Relaxed structures: In3GaAs4

One point defect at a time was put into In3GaAs4: In-on-As antisite; As-on-Ga antisite; In vacancy. The perfect cell has 32 atoms. Its lattice was held, and the atoms relaxed.

A neutral As-on-Ga antisite in In3GaAs4 (P-43m), 32-atom cell, relaxed in PBE (Quantum ESPRESSO):
{"group": "I-43m", "cell": {"a": 12.157}, "sites": [["As", "2a", 0, 0, 0], ["As", "8c", 0.1253, 0.1253, 0.1253], ["As", "24g", 0.1192, 0.1192, 0.6202], ["Ga", "6b", 0, 0, 0.5], ["In", "24g", 0.0006, 0.2519, 0.7481]]}
